Relaxed structures: Co2Pt2Ni3

The amount of Cu in Co2Pt2Ni3 was varied, by putting it in place of one Ni atom (site 2 of 3) in cells of 28 and 14 atoms. In each cell the atoms and the lattice relaxed.

Co2Pt2Ni3 (R3m), spin-polarized, relaxed in PBEsol:
{"group": "R3m", "cell": {"a": 2.601, "c": 43.27}, "sites": [["Co", "3a", 0, 0, 0.1429], ["Co", "3a", 0, 0, 0.9981], ["Ni", "3a", 0, 0, 0.2878], ["Ni", "3a", 0, 0, 0.432], ["Ni", "3a", 0, 0, 0.8536], ["Pt", "3a", 0, 0, 0.5707], ["Pt", "3a", 0, 0, 0.7149]]}

Cu substituting for Ni (site 2 of 3) in Co2Pt2Ni3 (R3m), 8.33% Cu, spin-polarized, relaxed in PBEsol:
{"group": "R3m", "cell": {"a": 5.205, "c": 43.312}, "sites": [["Co", "3a", 0, 0, 0.1431], ["Co", "3a", 0, 0, 0.9979], ["Co", "9b", 0.0066, 0.5033, 0.1425], ["Co", "9b", 0.1668, 0.3336, 0.3314], ["Cu", "3a", 0, 0, 0.854], ["Ni", "3a", 0, 0, 0.2879], ["Ni", "3a", 0, 0, 0.4319], ["Ni", "9b", 0, 0.5, 0.8537], ["Ni", "9b", 0, 0.5, 0.432], ["Ni", "9b", 0.0005, 0.5003, 0.2879], ["Pt", "3a", 0, 0, 0.5707], ["Pt", "3a", 0, 0, 0.715], ["Pt", "9b", 0.0001, 0.5, 0.7148], ["Pt", "9b", 0.1668, 0.3337, 0.9042]]}

Cu substituting for Ni (site 2 of 3) in Co2Pt2Ni3 (R3m), 16.7% Cu, spin-polarized, relaxed in PBEsol:
14
Lattice="-1.3041 2.2587 0 2.6082 0 0 -1.3041 0.7529 -28.8645" pbc="T T T"
Co 1.304 0.753 -28.813
Ni 0 1.506 -26.928
Pt -1.304 2.259 -24.751
Cu 1.304 0.753 -22.552
Co 0 1.506 -20.55
Ni -1.304 2.259 -18.668
Pt 1.304 0.753 -16.49
Co 0 1.506 -14.331
Ni -1.304 2.259 -12.447
Pt 1.304 0.753 -10.271
Ni 0 1.506 -8.099
Co -1.304 2.259 -6.196
Ni 1.304 0.753 -4.28
Pt 0 1.506 -2.106
